Relaxed structures: NbSe2Cl2

Sheets with different numbers of (001) layers were taken from layered NbSe2Cl2, stacked as in the bulk. Each sheet stands free in vacuum, and its atoms and in-plane lattice relaxed.

NbSe2Cl2 (P-1), relaxed in HSE06+D3 (VASP):
{"group": "P-1", "cell": {"a": 6.326, "b": 6.503, "c": 7.415, "alpha": 67.05, "beta": 68.63, "gamma": 60.9}, "sites": [["Cl", "2i", 0.1565, 0.9874, 0.7884], ["Cl", "2i", 0.4247, 0.8544, 0.2123], ["Nb", "2i", 0.1278, 0.2433, 0], ["Se", "2i", 0.0826, 0.6034, 0.6753], ["Se", "2i", 0.268, 0.4548, 0.1404]]}

NbSe2Cl2 (P-1), relaxed in rVV10 (our DFT code):
{"group": "P-1", "cell": {"a": 6.412, "b": 6.624, "c": 7.282, "alpha": 92.38, "beta": 111.7, "gamma": 118.94}, "sites": [["Cl", "2i", 0.1494, 0.9874, 0.2202], ["Cl", "2i", 0.2731, 0.8506, 0.7782], ["Nb", "2i", 0.3702, 0.2424, 0.0001], ["Se", "2i", 0.2789, 0.5483, 0.1491], ["Se", "2i", 0.304, 0.3916, 0.6602]]}

NbSe2Cl2 (P-1), relaxed in r2SCAN+D3(BJ)-ATM (our DFT code):
{"group": "P-1", "cell": {"a": 6.356, "b": 6.545, "c": 7.352, "alpha": 66.91, "beta": 68.64, "gamma": 60.97}, "sites": [["Cl", "2i", 0.1584, 0.9875, 0.7853], ["Cl", "2i", 0.4235, 0.8531, 0.2157], ["Nb", "2i", 0.128, 0.2427, 0.9999], ["Se", "2i", 0.0829, 0.605, 0.6698], ["Se", "2i", 0.2678, 0.4539, 0.1442]]}

A sheet of NbSe2Cl2 (P-1), 1 layer, relaxed in HSE06+D3 (VASP):
10
Lattice="6.5002 -0.0183 0 -3.06 5.5336 0 0 0 17.4264" pbc="T T F"
Se 1.736 2.728 6.545
Cl 5.932 0.088 7.295
Cl -1.318 3.304 7.295
Se 2.656 1.066 7.783
Nb 0.441 2.05 8.713
Nb 2.999 3.465 8.713
Se 0.785 4.449 9.644
Cl 4.759 2.211 10.131
Cl -2.492 5.427 10.131
Se 1.704 2.787 10.881

A sheet of NbSe2Cl2 (P-1), 1 layer, relaxed in rVV10 (our DFT code):
10
Lattice="6.6102 0.0008 0 -3.0953 5.5974 0 0 0 17.4264" pbc="T T F"
Se 1.763 2.79 6.501
Cl 6.017 0.118 7.268
Cl -1.331 3.364 7.268
Se 2.713 1.072 7.747
Nb 0.448 2.075 8.713
Nb 3.067 3.523 8.713
Se 0.802 4.526 9.68
Cl 4.846 2.235 10.158
Cl -2.502 5.481 10.158
Se 1.752 2.809 10.925

A sheet of NbSe2Cl2 (P-1), 1 layer, relaxed in r2SCAN+D3(BJ) (our DFT code):
10
Lattice="6.5372 -0.0077 0 -3.0684 5.5487 0 0 0 17.4264" pbc="T T F"
Se 1.749 2.744 6.533
Cl 5.958 0.108 7.287
Cl -1.324 3.326 7.287
Se 2.675 1.069 7.768
Nb 0.443 2.057 8.713
Nb 3.025 3.484 8.713
Se 0.794 4.471 9.659
Cl 4.793 2.215 10.139
Cl -2.489 5.433 10.139
Se 1.72 2.797 10.894

A sheet of NbSe2Cl2 (P-1), 1 layer, relaxed in r2SCAN+D3(BJ)-ATM (our DFT code):
10
Lattice="6.5394 -0.0081 0 -3.0697 5.5511 0 0 0 17.4264" pbc="T T F"
Se 1.749 2.745 6.533
Cl 5.96 0.107 7.288
Cl -1.325 3.328 7.288
Se 2.676 1.07 7.769
Nb 0.443 2.057 8.713
Nb 3.026 3.486 8.713
Se 0.794 4.473 9.658
Cl 4.794 2.215 10.138
Cl -2.49 5.436 10.138
Se 1.72 2.798 10.893

A sheet of NbSe2Cl2 (P-1), 2 layers, relaxed in HSE06+D3 (VASP):
20
Lattice="6.5021 -0.0179 0 -3.0606 5.5327 0 0 0 23.9388" pbc="T T F"
Se 1.755 2.721 6.444
Cl 5.95 0.083 7.196
Cl -1.299 3.299 7.198
Se 2.676 1.06 7.682
Nb 0.461 2.043 8.611
Nb 3.016 3.459 8.612
Se 0.803 4.439 9.549
Cl 4.779 2.209 10.03
Cl -2.466 5.415 10.025
Se 1.724 2.772 10.776
Se 5.066 0.404 13.162
Cl 2.011 0.967 13.909
Cl -0.307 3.311 13.914
Se 2.926 4.269 14.389
Nb -0.174 1.151 15.328
Nb 0.713 5.25 15.327
Se 4.114 2.116 16.257
Cl 0.84 3.093 16.743
Cl -1.474 5.428 16.741
Se 5.034 0.455 17.495

A sheet of NbSe2Cl2 (P-1), 2 layers, relaxed in rVV10 (our DFT code):
20
Lattice="6.6159 0.0013 0 -3.0976 5.6033 0 0 0 23.9388" pbc="T T F"
Se 1.787 2.801 6.489
Cl 6.041 0.128 7.26
Cl -1.31 3.377 7.262
Se 2.739 1.085 7.738
Nb 0.472 2.087 8.7
Nb 3.086 3.54 8.702
Se 0.823 4.537 9.674
Cl -2.469 5.491 10.142
Cl 4.871 2.26 10.152
Se 1.772 2.813 10.915
Se 5.146 0.429 13.024
Cl 2.047 0.982 13.787
Cl -0.326 3.353 13.797
Se 2.998 4.308 14.264
Nb -0.17 1.154 15.239
Nb 0.734 5.306 15.237
Se 4.179 2.157 16.2
Cl 0.877 3.114 16.679
Cl -1.486 5.467 16.677
Se 5.131 0.441 17.45

A sheet of NbSe2Cl2 (P-1), 2 layers, relaxed in r2SCAN+D3(BJ) (our DFT code):
20
Lattice="6.5375 -0.0085 0 -3.0692 5.5504 0 0 0 23.9388" pbc="T T F"
Se 1.777 2.756 6.507
Cl 5.983 0.12 7.264
Cl -1.295 3.341 7.265
Se 2.705 1.083 7.744
Nb 0.473 2.069 8.686
Nb 3.049 3.499 8.687
Se 0.821 4.481 9.642
Cl 4.821 2.235 10.116
Cl -2.452 5.442 10.109
Se 1.748 2.799 10.866
Se 5.084 0.4 13.073
Cl 2.011 0.964 13.823
Cl -0.324 3.315 13.83
Se 2.941 4.268 14.297
Nb -0.179 1.138 15.253
Nb 0.713 5.25 15.252
Se 4.127 2.116 16.195
Cl 0.848 3.079 16.675
Cl -1.48 5.417 16.674
Se 5.054 0.443 17.432

A sheet of NbSe2Cl2 (P-1), 2 layers, relaxed in r2SCAN+D3(BJ)-ATM (our DFT code):
20
Lattice="6.5428 -0.0103 0 -3.0732 5.5565 0 0 0 23.9388" pbc="T T F"
Se 1.767 2.745 6.479
Cl 5.978 0.105 7.237
Cl -1.308 3.33 7.238
Se 2.694 1.071 7.717
Nb 0.462 2.058 8.659
Nb 3.04 3.488 8.66
Se 0.811 4.471 9.612
Cl 4.813 2.222 10.088
Cl -2.467 5.436 10.081
Se 1.737 2.791 10.84
Se 5.099 0.409 13.099
Cl 2.023 0.978 13.851
Cl -0.313 3.33 13.858
Se 2.952 4.285 14.327
Nb -0.169 1.152 15.28
Nb 0.722 5.268 15.279
Se 4.142 2.128 16.222
Cl 0.858 3.095 16.702
Cl -1.472 5.436 16.701
Se 5.069 0.455 17.46
